Tetragonal Co4AgPd from first principles

This crystal was derived from Co2Ag (C2/m; itself made from Co by substitution) by making a 1 + 1 superlattice of Ag and Cu (001) planes, then replacing Cu by Pd.

Method
r2SCAN: meta-GGA DFT (VASP), gave the structure
PBEsol: plane-wave DFT (VASP), relaxed for itself
PBEsol+SOC: plane-wave DFT (VASP), at the r2SCAN geometry
PET-OMat-S: machine-learned potential, relaxed for itself

Computing times, on virtual CPUs of a shared Intel Xeon server
Method | k-points | One run
r2SCAN (VASP) | 15×15×4 | not given
r2SCAN (GPAW) | 15×15×4 | 9.6 min on 8 CPUs
PBEsol (VASP) | 15×15×4 | not given
PBEsol+SOC (VASP) | 15×15×4 | not given
SCAN (VASP) | 15×15×4 | not given
mBEEF (VASP) | 15×15×4 | not given
PET-OMat-S | n/a | under 1 s on 1 CPU
PBEsol+DMFT (w2dynamics) | 18×18×4 | not given
One run is the wall time to compute the 6-atom cell from scratch, at fixed geometry with those k-points, plus any analysis of its bands, orbitals and charges, which differs between methods. DMFT's k-points and times are for primitive cells, which can have fewer atoms, and one run covers its bands and all the iterations of its loop.

r2SCAN tends to overstate a metal's moments. The density of states is a broadened average over interpolated bands, and can be 20% or more from the value at the Fermi level itself. Bulk Co4AgPd was computed with parallel spins. At its relaxed geometry under PBEsol, the lower of two antiparallel starts ends within 15 meV per magnetic atom, so the true order is left open.

Properties
Property | Method and value
Formation energy (eV/atom) | r2SCAN gives 0.155, PBEsol gives 0.166, PET-OMat-S gives 0.158
Spin moment per atom (μB) | r2SCAN gives 1.29, PBEsol gives 1.15, PBEsol+SOC gives 1.18
Volume per atom (Å³) | r2SCAN gives 12.72, PBEsol gives 12.22, PET-OMat-S gives 12.84
Bulk modulus (GPa) | PET-OMat-S gives 149
Density of states at E_F (states/eV per atom) | r2SCAN gives 0.75, PBEsol gives 0.86, PBEsol+SOC gives 0.95

It has no band gap in r2SCAN, and the states at the Fermi level are mainly Co d. Dynamical mean-field theory (PBEsol+DMFT in w2dynamics; U = 7.3 eV and J = 0.88 eV on Co d; U = 5.1 eV and J = 0.7 eV on Pd d) describes the paramagnet at 600 K. Such results depend on U and J. The paramagnet is a metal whose quasiparticles are damped, so its mass enhancement is rough. It has a mass enhancement of 3.8 and unscreened d moments of up to 1.3 μB.

Stability
At 0 K, PET-OMat-S finds no imaginary vibration at the zone centre. In r2SCAN it is unstable against its elements.

Structure
The crystal is tetragonal (P4/mmm). Its primitive cell in POSCAR format:
Co4AgPd
1.0
2.6322 0 0
0 2.6322 0
0 0 11.0113
Co Pd Ag
4 1 1
Direct
0 0.5 0.1718
0.5 0 0.6872
0.5 0 0.3128
0 0.5 0.8282
0.5 0 0
0 0.5 0.5